Relaxed structures: In2PSb

In In2PSb, every In atom was replaced by Al or Ga. Each began in the structure of In2PSb, and the atoms and the lattice relaxed within its symmetry.

In2PSb (P4/mmm), unstable to distortion according to a learned potential, relaxed in r2SCAN (VASP):
{"group": "P4/mmm", "cell": {"a": 4.127, "c": 5.814}, "sites": [["In", "1a", 0, 0, 0], ["In", "1d", 0.5, 0.5, 0.5], ["P", "1c", 0.5, 0.5, 0], ["Sb", "1b", 0, 0, 0.5]]}

In2PSb (P4/mmm), unstable to distortion according to a learned potential, relaxed in WC (GPAW):
{"group": "P4/mmm", "cell": {"a": 4.092, "c": 5.76}, "sites": [["In", "1a", 0, 0, 0], ["In", "1d", 0.5, 0.5, 0.5], ["P", "1c", 0.5, 0.5, 0], ["Sb", "1b", 0, 0, 0.5]]}

In2PSb (P4/mmm), unstable to distortion according to a learned potential, relaxed in LDA (CP2K):
{"group": "P4/mmm", "cell": {"a": 4.069, "c": 5.724}, "sites": [["In", "1a", 0, 0, 0], ["In", "1d", 0.5, 0.5, 0.5], ["P", "1c", 0.5, 0.5, 0], ["Sb", "1b", 0, 0, 0.5]]}

Al2PSb (P4/mmm), unstable to distortion according to a learned potential, relaxed in r2SCAN (VASP):
{"group": "P4/mmm", "cell": {"a": 3.848, "c": 5.407}, "sites": [["Al", "1a", 0, 0, 0], ["Al", "1d", 0.5, 0.5, 0.5], ["P", "1c", 0.5, 0.5, 0], ["Sb", "1b", 0, 0, 0.5]]}

Al2PSb (P4/mmm), unstable to distortion according to a learned potential, relaxed in PBEsol (ABINIT):
{"group": "P4/mmm", "cell": {"a": 3.826, "c": 5.384}, "sites": [["Al", "1a", 0, 0, 0], ["Al", "1d", 0.5, 0.5, 0.5], ["P", "1c", 0.5, 0.5, 0], ["Sb", "1b", 0, 0, 0.5]]}

Al2PSb (P4/mmm), unstable to distortion according to a learned potential, relaxed in WC (GPAW):
{"group": "P4/mmm", "cell": {"a": 3.83, "c": 5.398}, "sites": [["Al", "1a", 0, 0, 0], ["Al", "1d", 0.5, 0.5, 0.5], ["P", "1c", 0.5, 0.5, 0], ["Sb", "1b", 0, 0, 0.5]]}

Al2PSb (P4/mmm), unstable to distortion according to a learned potential, relaxed in LDA (CP2K):
{"group": "P4/mmm", "cell": {"a": 3.805, "c": 5.353}, "sites": [["Al", "1a", 0, 0, 0], ["Al", "1d", 0.5, 0.5, 0.5], ["P", "1c", 0.5, 0.5, 0], ["Sb", "1b", 0, 0, 0.5]]}

Ga2PSb (P4/mmm), unstable to distortion according to a learned potential, relaxed in r2SCAN (VASP):
{"group": "P4/mmm", "cell": {"a": 3.878, "c": 5.444}, "sites": [["Ga", "1a", 0, 0, 0], ["Ga", "1d", 0.5, 0.5, 0.5], ["P", "1c", 0.5, 0.5, 0], ["Sb", "1b", 0, 0, 0.5]]}

Ga2PSb (P4/mmm), unstable to distortion according to a learned potential, relaxed in WC (GPAW):
{"group": "P4/mmm", "cell": {"a": 3.859, "c": 5.427}, "sites": [["Ga", "1a", 0, 0, 0], ["Ga", "1d", 0.5, 0.5, 0.5], ["P", "1c", 0.5, 0.5, 0], ["Sb", "1b", 0, 0, 0.5]]}

Ga2PSb (P4/mmm), unstable to distortion according to a learned potential, relaxed in LDA (CP2K):
{"group": "P4/mmm", "cell": {"a": 3.83, "c": 5.378}, "sites": [["Ga", "1a", 0, 0, 0], ["Ga", "1d", 0.5, 0.5, 0.5], ["P", "1c", 0.5, 0.5, 0], ["Sb", "1b", 0, 0, 0.5]]}

Ga2PSb (P4/mmm), held on the lattice of In2PSb, relaxed in r2SCAN (VASP):
{"group": "P4/mmm", "cell": {"a": 4.126, "c": 5.815}, "sites": [["Ga", "1a", 0, 0, 0], ["Ga", "1d", 0.5, 0.5, 0.5], ["P", "1c", 0.5, 0.5, 0], ["Sb", "1b", 0, 0, 0.5]]}

Ga2PSb (P4/mmm), held on the lattice of In2PSb, relaxed in WC (GPAW):
{"group": "P4/mmm", "cell": {"a": 4.092, "c": 5.761}, "sites": [["Ga", "1a", 0, 0, 0], ["Ga", "1d", 0.5, 0.5, 0.5], ["P", "1c", 0.5, 0.5, 0], ["Sb", "1b", 0, 0, 0.5]]}

Ga2PSb (P4/mmm), held on the lattice of In2PSb, relaxed in LDA (CP2K):
{"group": "P4/mmm", "cell": {"a": 4.069, "c": 5.724}, "sites": [["Ga", "1a", 0, 0, 0], ["Ga", "1d", 0.5, 0.5, 0.5], ["P", "1c", 0.5, 0.5, 0], ["Sb", "1b", 0, 0, 0.5]]}
